Relaxed structures: GaBAl2As2Sb2

Films of GaBAl2As2Sb2 with (010) faces were cut to different thicknesses. Each has the bulk's composition, and bare surfaces. Indices refer to the conventional cell of the ordered crystal (Cm). The in-plane lattice was held at the bulk's, and all atoms relaxed.

The (010) surface of GaBAl2As2Sb2 (Cm), 4.0 Å film, relaxed in PBEsol:
16
Lattice="6.993 -0.0015 0 -2.1603 13.0842 0 0 0 14.9999" pbc="T T F"
Sb 3.401 12.274 5.714
Sb -1.002 8.859 6.285
As 3.101 2.537 6.609
As 1.105 5.248 6.586
Ga 3.719 10 6.968
Al 3.604 0.201 7.176
B 1.444 3.411 7.379
Al -0.746 6.531 7.534
Al -1.826 13.073 7.466
B 0.364 9.953 7.62
Al 2.524 6.743 7.824
Ga 4.799 3.458 8.032
As 2.02 9.079 8.391
As 0.025 11.791 8.414
Sb 0.079 2.317 8.715
Sb 4.481 5.732 9.286

The (010) surface of GaBAl2As2Sb2 (Cm), 6.0 Å film, relaxed in PBEsol:
24
Lattice="6.993 -0.0015 0 -2.1603 13.0842 0 0 0 16.9999" pbc="T T F"
Sb 3.611 12.414 6.043
As 3.098 2.526 6.329
As 1.412 5.36 6.312
Sb -0.702 9.201 6.408
Al 3.42 0.172 6.9
Al -0.62 6.58 6.86
Ga 3.77 9.934 6.893
B 1.427 3.454 7
Sb 0.052 2.454 8.5
Ga 4.301 2.99 8.5
Sb 4.559 5.616 8.5
Al 2.05 6.424 8.5
As 2.094 8.97 8.5
B 0.158 9.799 8.5
As -0.008 11.899 8.5
Al 4.672 12.829 8.5
B 1.427 3.454 10
Al 3.42 0.172 10.1
Al -0.62 6.58 10.14
Ga 3.77 9.934 10.106
Sb -0.702 9.201 10.592
As 3.098 2.526 10.67
As 1.412 5.36 10.687
Sb 3.611 12.414 10.957

The (010) surface of GaBAl2As2Sb2 (Cm), 8.0 Å film, relaxed in PBEsol:
32
Lattice="6.993 -0.0015 0 -2.1603 13.0842 0 0 0 18.9998" pbc="T T F"
Sb 3.591 12.376 5.89
As 1.393 5.35 6.251
As 3.191 2.569 6.45
Sb -0.767 9.207 6.481
Al -0.596 6.587 6.958
Ga 3.73 9.991 6.98
Al 3.568 0.22 7.053
B 1.492 3.494 7.067
Al 4.849 12.93 8.185
Al 2.086 6.453 8.372
Ga 4.503 3.096 8.514
As 2.064 8.964 8.48
B 0.157 9.827 8.514
Sb 0.162 2.499 8.556
Sb 4.588 5.714 8.615
As 0.074 11.927 8.57
As 1.155 5.385 10.43
Sb -0.918 9.041 10.444
Sb 3.508 12.256 10.385
As 3.144 2.421 10.519
B 1.237 3.285 10.486
Ga 3.423 9.638 10.485
Al 1.005 12.995 10.628
Al 5.929 6.387 10.814
Al 2.487 6.762 11.946
B 0.411 10.036 11.933
Al 0.485 0.045 12.042
Ga 4.81 3.449 12.02
Sb 0.313 2.665 12.519
As 2.111 9.112 12.55
As 0.313 11.892 12.749
Sb 4.671 5.834 13.109

The (010) surface of GaBAl2As2Sb2 (Cm), 10.0 Å film, relaxed in PBEsol:
40
Lattice="6.993 -0.0015 0 -2.1603 13.0842 0 0 0 20.9997" pbc="T T F"
Sb 3.63 12.393 5.94
As 1.47 5.369 6.293
As 3.17 2.559 6.417
Sb -0.724 9.241 6.533
Al -0.525 6.621 6.893
Al 3.558 0.218 7.003
Ga 3.764 10.003 7.01
B 1.504 3.503 7.085
Al 4.835 12.933 8.273
Sb 4.61 5.704 8.417
Al 2.124 6.479 8.438
Ga 4.47 3.102 8.493
As 2.104 8.992 8.522
As 0.076 11.938 8.511
Sb 0.143 2.513 8.569
B 0.188 9.851 8.572
As 3.147 2.44 10.5
B 1.223 3.286 10.5
As 1.262 5.388 10.5
Al -0.943 6.436 10.5
Sb -0.843 9.097 10.5
Ga 3.493 9.684 10.5
Sb 3.519 12.331 10.5
Al 0.98 13.056 10.5
Sb 0.143 2.513 12.431
B 0.188 9.851 12.427
Ga 4.47 3.102 12.507
As 2.104 8.992 12.477
As 0.076 11.938 12.489
Sb 4.61 5.704 12.583
Al 2.124 6.479 12.562
Al 4.835 12.933 12.726
B 1.504 3.503 13.915
Al 3.558 0.218 13.996
Ga 3.764 10.003 13.989
Al -0.525 6.621 14.106
Sb -0.724 9.241 14.466
As 3.17 2.559 14.583
As 1.47 5.369 14.707
Sb 3.63 12.393 15.06
